Crystal record: NbIr2Al (Fm-3m)

This crystal was derived from NbRu2Al (Fm-3m) by replacing Ru by Ir.

The geometry is from r2SCAN (our DFT code, 500 eV cutoff) under symmetry constraints. Single-point runs followed with RPA@r2SCAN (VASP). Values from the hybrid HSE06 (our DFT code) and PBEsol (VASP) follow a separate relaxation.

Computing times, on virtual CPUs of a shared AMD EPYC server
Method | k-points | One run
r2SCAN (our DFT code) | 11×11×11 | 26 s on 1 CPU
r2SCAN (VASP) | 11×11×11 | not given
PBEsol (VASP) | 11×11×11 | not given
r2SCAN+rVV10 (VASP) | 11×11×11 | not given
HSE06 (our DFT code) | 9×9×9 | 21 s on 4 CPUs
RPA@r2SCAN (VASP) | n/a | not given
PBEsol+DMFT (w2dynamics) | 16×16×16 | not given
One run is the wall time to compute the 4-atom cell from scratch, at fixed geometry with those k-points, plus any analysis of its bands, orbitals and charges, which differs between methods. The RPA's time for a cell covers about twenty starts of its program, on the primitive cell and several k-meshes, which count as one run. DMFT's k-points and times are for primitive cells, which can have fewer atoms, and one run covers its bands and all the iterations of its loop.

A machine-learned potential finds that this structure, once disturbed, distorts and gains at least 182 meV per atom. The RPA's numerical error is about 5 meV per atom in a crystal with a clear gap and 15 in one without, or at times three times that, so it doesn't resolve smaller differences. The Fermi velocity is from interpolated bands, which at times puts it 10 to 20% too low. HSE06 tends to make a metal's bands too wide and its moments too large, so a GGA is often nearer to measurement. The density of states is a broadened average over interpolated bands, and can be 20% or more from the value at the Fermi level itself.

The crystal is cubic, Fm-3m (No. 225), with a = 6.247 Å. Its sites are Al 4b (0, 0, 1/2); Nb 4a (0, 0, 0); Ir 8c (1/4, 1/4, 1/4).

Property | r2SCAN | HSE06 | PBEsol | RPA@r2SCAN
Formation energy (eV/atom) | −0.574 | −0.630 | −0.507 | −0.534
Volume per atom (Å³) | 15.24 | 15.09 | 15.04 | n/a
Density of states at E_F (states/eV per atom) | 1.35 | 1.12 | 1.43 | n/a
Highest phonon at Γ (cm⁻¹) | 271 | 275 | 274 | n/a
Mean Fermi velocity (10⁵ m/s) | 2.4 | 2.6 | 2.3 | n/a

It has no band gap in r2SCAN, and the states at the Fermi level are mainly Ir d and Nb d. It has none in HSE06 either. Dynamical mean-field theory (PBEsol+DMFT in w2dynamics; U = 3 eV and J = 0.48 eV on Nb d) describes the paramagnet at 600 K. Such results depend on U and J. The paramagnet is a Fermi liquid. It has a mass enhancement of 1.0 and no large unscreened d moment.

At 0 K, r2SCAN finds it unstable, with imaginary vibration at the zone centre (down to 121i cm⁻¹).